Relaxed structures: CaAl2O4

Films of CaAl2O4 with (010) faces were cut to different thicknesses. Each has the bulk's composition, and bare surfaces. The in-plane lattice was held at the bulk's, and all atoms relaxed.

The (010) surface of CaAl2O4 (P21/m), 3.8 Å film, relaxed in HSE06 (VASP):
14
Lattice="7.0562 0.0032 0 -1.0982 5.444 0 0 0 14.8842" pbc="T T F"
O 0.293 0.77 6.427
O -0.356 3.455 6.361
Ca 2.75 1.277 6.513
O 4.883 0.276 6.571
O 4.28 2.998 6.619
Al 5.301 4.612 6.596
Al 5.784 1.881 6.758
Al 0.174 3.566 8.126
Al 0.657 0.835 8.289
O 1.678 2.45 8.266
O 1.075 5.171 8.314
Ca 3.208 4.17 8.371
O 6.314 1.992 8.523
O 5.665 4.677 8.457

The (010) surface of CaAl2O4 (P21/m), 3.8 Å film, relaxed in PBEsol (Quantum ESPRESSO):
14
Lattice="7.038 -0.0017 0 -1.0991 5.4549 0 0 0 14.8842" pbc="T T F"
O -0.352 3.46 6.349
O 0.298 0.775 6.421
Ca 2.744 1.279 6.532
O 4.851 0.268 6.576
O 4.248 2.999 6.622
Al 5.283 4.617 6.588
Al 5.762 1.879 6.759
Al 0.177 3.574 8.125
Al 0.655 0.836 8.296
O 1.691 2.454 8.262
O 1.088 5.185 8.308
Ca 3.195 4.174 8.352
O 6.291 1.993 8.535
O 5.641 4.678 8.463

The (010) surface of CaAl2O4 (P21/m), 3.8 Å film, relaxed in r2SCAN (VASP):
14
Lattice="7.0656 0.0031 0 -1.0997 5.4525 0 0 0 14.8842" pbc="T T F"
O 0.289 0.771 6.428
O -0.357 3.46 6.362
Ca 2.753 1.277 6.507
O 4.889 0.275 6.576
O 4.288 3.004 6.619
Al 5.308 4.618 6.595
Al 5.791 1.883 6.758
Al 0.175 3.572 8.127
Al 0.658 0.837 8.289
O 1.678 2.452 8.265
O 1.077 5.18 8.308
Ca 3.213 4.178 8.377
O 6.322 1.995 8.522
O 5.677 4.684 8.456

The (010) surface of CaAl2O4 (P21/m), 5.7 Å film, relaxed in HSE06 (VASP):
21
Lattice="7.0562 0.0032 0 -1.0982 5.444 0 0 0 16.7685" pbc="T T F"
O 4.922 0.293 6.419
O 0.344 0.774 6.453
Ca 2.745 1.259 6.466
O 4.314 2.998 6.469
O -0.279 3.486 6.469
Al 5.322 4.606 6.529
Al 5.829 1.901 6.615
Al 0.624 0.827 8.384
O 6.178 1.94 8.384
O 1.676 2.402 8.384
Al 0.168 3.565 8.384
Ca 3.19 4.159 8.384
O 5.553 4.675 8.384
O 1.091 5.213 8.384
Al 5.829 1.901 10.153
Al 5.322 4.606 10.239
O 4.922 0.293 10.349
O 0.344 0.774 10.315
Ca 2.745 1.259 10.302
O 4.314 2.998 10.299
O -0.279 3.486 10.299

The (010) surface of CaAl2O4 (P21/m), 5.7 Å film, relaxed in PBEsol (Quantum ESPRESSO):
21
Lattice="7.038 -0.0017 0 -1.0991 5.4549 0 0 0 16.7685" pbc="T T F"
O 4.891 0.287 6.42
O 0.352 0.778 6.446
Ca 2.745 1.26 6.488
O 4.28 2.999 6.475
O -0.273 3.494 6.459
Al 5.301 4.611 6.519
Al 5.808 1.901 6.606
Al 0.624 0.827 8.384
O 6.157 1.941 8.384
O 1.691 2.405 8.384
Al 0.17 3.573 8.384
Ca 3.183 4.161 8.384
O 5.53 4.677 8.384
O 1.104 5.227 8.384
Al 5.808 1.901 10.162
Al 5.301 4.611 10.25
O 4.891 0.287 10.349
O 0.352 0.778 10.323
Ca 2.745 1.26 10.281
O 4.28 2.999 10.293
O -0.273 3.494 10.31

The (010) surface of CaAl2O4 (P21/m), 5.7 Å film, relaxed in r2SCAN (VASP):
21
Lattice="7.0656 0.0031 0 -1.0997 5.4525 0 0 0 16.7685" pbc="T T F"
O 4.928 0.292 6.429
O 0.341 0.775 6.455
Ca 2.748 1.26 6.467
O 4.322 3.004 6.477
O -0.278 3.491 6.471
Al 5.33 4.613 6.532
Al 5.836 1.904 6.617
Al 0.625 0.828 8.384
O 6.189 1.944 8.384
O 1.675 2.405 8.384
Al 0.17 3.571 8.384
Ca 3.193 4.168 8.384
O 5.565 4.682 8.384
O 1.089 5.222 8.384
Al 5.836 1.904 10.152
Al 5.33 4.613 10.237
O 4.928 0.292 10.339
O 0.341 0.775 10.314
Ca 2.748 1.26 10.302
O 4.322 3.004 10.292
O -0.278 3.491 10.297

The (010) surface of CaAl2O4 (P21/m), 7.5 Å film, relaxed in HSE06 (VASP):
28
Lattice="7.0562 0.0032 0 -1.0982 5.444 0 0 0 18.6527" pbc="T T F"
O 4.868 0.277 6.457
O 0.278 0.769 6.454
Ca 2.698 1.256 6.453
O 4.267 2.992 6.496
O -0.338 3.463 6.466
Al 5.28 4.599 6.546
Al 5.763 1.884 6.675
O 1.656 2.407 8.312
Al 0.157 3.559 8.312
Ca 3.167 4.174 8.344
O 1.071 5.21 8.305
Al 0.609 0.834 8.356
O 5.54 4.671 8.408
O 6.139 1.932 8.457
O 0.418 0.776 10.245
O -0.181 3.515 10.196
O 4.887 0.237 10.348
Ca 2.791 1.273 10.309
Al 5.8 1.888 10.341
O 4.302 3.04 10.341
Al 5.349 4.613 10.297
Al 0.195 3.563 11.977
Al 0.678 0.848 12.107
O 6.296 1.985 12.187
O 1.691 2.455 12.157
Ca 3.26 4.191 12.199
O 5.68 4.678 12.198
O 1.09 5.171 12.195

The (010) surface of CaAl2O4 (P21/m), 7.5 Å film, relaxed in PBEsol (Quantum ESPRESSO):
28
Lattice="7.038 -0.0017 0 -1.0991 5.4549 0 0 0 18.6527" pbc="T T F"
O 0.282 0.773 6.445
O 4.834 0.269 6.458
Ca 2.696 1.258 6.472
O 4.232 2.993 6.5
O -0.335 3.469 6.452
Al 5.255 4.603 6.535
Al 5.738 1.883 6.667
O 1.668 2.411 8.309
Al 0.16 3.566 8.305
Ca 3.155 4.178 8.345
O 1.081 5.224 8.301
Al 0.609 0.835 8.352
O 5.514 4.673 8.406
O 6.114 1.931 8.458
O 0.425 0.78 10.247
O -0.175 3.522 10.195
Ca 2.784 1.275 10.307
Al 5.779 1.887 10.347
O 4.271 3.042 10.344
Al 5.33 4.618 10.301
O 4.857 0.229 10.351
Al 0.201 3.57 11.985
Al 0.684 0.85 12.118
O 6.274 1.984 12.201
O 1.707 2.46 12.153
Ca 3.242 4.195 12.18
O 5.657 4.68 12.208
O 1.105 5.184 12.195

The (010) surface of CaAl2O4 (P21/m), 7.5 Å film, relaxed in r2SCAN (VASP):
28
Lattice="7.0656 0.0031 0 -1.0997 5.4525 0 0 0 18.6527" pbc="T T F"
O 4.874 0.276 6.465
O 0.274 0.77 6.458
Ca 2.701 1.257 6.452
O 4.275 2.998 6.502
O -0.338 3.468 6.469
Al 5.287 4.606 6.549
Al 5.77 1.887 6.677
O 1.655 2.41 8.315
Al 0.159 3.565 8.315
Ca 3.169 4.182 8.349
O 1.069 5.219 8.308
Al 0.609 0.836 8.358
O 5.549 4.679 8.409
O 6.147 1.935 8.458
O 0.417 0.777 10.244
O -0.181 3.52 10.195
O 4.897 0.237 10.345
Ca 2.797 1.274 10.304
Al 5.807 1.891 10.338
O 4.311 3.046 10.337
Al 5.357 4.62 10.295
Al 0.196 3.569 11.976
Al 0.679 0.849 12.103
O 6.304 1.988 12.183
O 1.691 2.458 12.151
Ca 3.265 4.198 12.2
O 5.692 4.686 12.194
O 1.092 5.18 12.188

The (010) surface of CaAl2O4 (P21/m), 9.4 Å film, relaxed in HSE06 (VASP):
35
Lattice="7.0562 0.0032 0 -1.0982 5.444 0 0 0 20.537" pbc="T T F"
O 4.91 0.286 6.45
O 0.318 0.775 6.453
Ca 2.733 1.264 6.457
O 4.307 2.998 6.481
O -0.294 3.473 6.466
Al 5.321 4.603 6.539
Al 5.807 1.896 6.657
O 1.678 2.409 8.328
Al 0.187 3.566 8.345
Ca 3.193 4.18 8.337
O 1.093 5.216 8.323
Al 0.631 0.836 8.359
O 6.176 1.947 8.441
O 5.58 4.67 8.401
O 4.877 0.238 10.268
O 0.407 0.774 10.268
Ca 2.772 1.261 10.268
Al 5.788 1.893 10.268
O 4.288 3.031 10.268
O -0.174 3.513 10.268
Al 5.342 4.6 10.268
O 6.176 1.947 12.096
O 5.58 4.67 12.136
Al 0.631 0.836 12.178
O 1.678 2.409 12.209
Al 0.187 3.566 12.192
Ca 3.193 4.18 12.2
O 1.093 5.216 12.214
Al 5.807 1.896 13.88
Al 5.321 4.603 13.998
O 4.91 0.286 14.087
O 0.318 0.775 14.083
Ca 2.733 1.264 14.08
O 4.307 2.998 14.056
O -0.294 3.473 14.07

The (010) surface of CaAl2O4 (P21/m), 9.4 Å film, relaxed in PBEsol (Quantum ESPRESSO):
35
Lattice="7.038 -0.0017 0 -1.0991 5.4549 0 0 0 20.537" pbc="T T F"
O 4.878 0.279 6.449
O 0.325 0.779 6.442
Ca 2.735 1.266 6.475
O 4.273 2.999 6.483
O -0.289 3.48 6.453
Al 5.298 4.608 6.525
Al 5.785 1.895 6.646
O 1.692 2.412 8.324
Al 0.191 3.574 8.338
Ca 3.181 4.184 8.337
O 1.106 5.231 8.319
Al 0.634 0.837 8.354
O 6.154 1.947 8.438
O 5.555 4.672 8.397
O 4.848 0.231 10.268
O 0.415 0.777 10.268
Ca 2.768 1.262 10.268
Al 5.764 1.892 10.268
O 4.256 3.033 10.268
O -0.166 3.521 10.268
Al 5.32 4.604 10.268
O 6.154 1.947 12.099
O 5.555 4.672 12.139
Al 0.634 0.837 12.182
O 1.692 2.412 12.213
Al 0.191 3.574 12.199
Ca 3.181 4.184 12.2
O 1.106 5.231 12.218
Al 5.785 1.895 13.891
Al 5.298 4.608 14.012
O 4.878 0.279 14.088
O 0.325 0.779 14.095
Ca 2.735 1.266 14.062
O 4.273 2.999 14.054
O -0.289 3.48 14.084

The (010) surface of CaAl2O4 (P21/m), 9.4 Å film, relaxed in r2SCAN (VASP):
35
Lattice="7.0656 0.0031 0 -1.0997 5.4525 0 0 0 20.537" pbc="T T F"
O 4.915 0.285 6.461
O 0.315 0.777 6.46
Ca 2.737 1.265 6.459
O 4.315 3.004 6.49
O -0.293 3.478 6.473
Al 5.329 4.61 6.545
Al 5.814 1.898 6.662
O 1.678 2.411 8.333
Ca 3.194 4.187 8.339
O 1.092 5.225 8.328
Al 0.632 0.837 8.365
O 6.185 1.951 8.444
Al 0.188 3.572 8.35
O 5.589 4.678 8.405
O 4.886 0.238 10.268
O 0.407 0.774 10.268
Ca 2.78 1.264 10.268
Al 5.794 1.896 10.268
O 4.297 3.037 10.268
O -0.173 3.519 10.268
Al 5.349 4.607 10.268
O 6.185 1.951 12.093
O 5.589 4.678 12.132
Al 0.632 0.837 12.172
O 1.678 2.411 12.204
Al 0.188 3.572 12.187
Ca 3.194 4.187 12.198
O 1.092 5.225 12.209
Al 5.814 1.898 13.875
O 4.315 3.004 14.047
Al 5.329 4.61 13.992
O 4.915 0.285 14.076
O 0.315 0.777 14.077
Ca 2.737 1.265 14.078
O -0.293 3.478 14.064
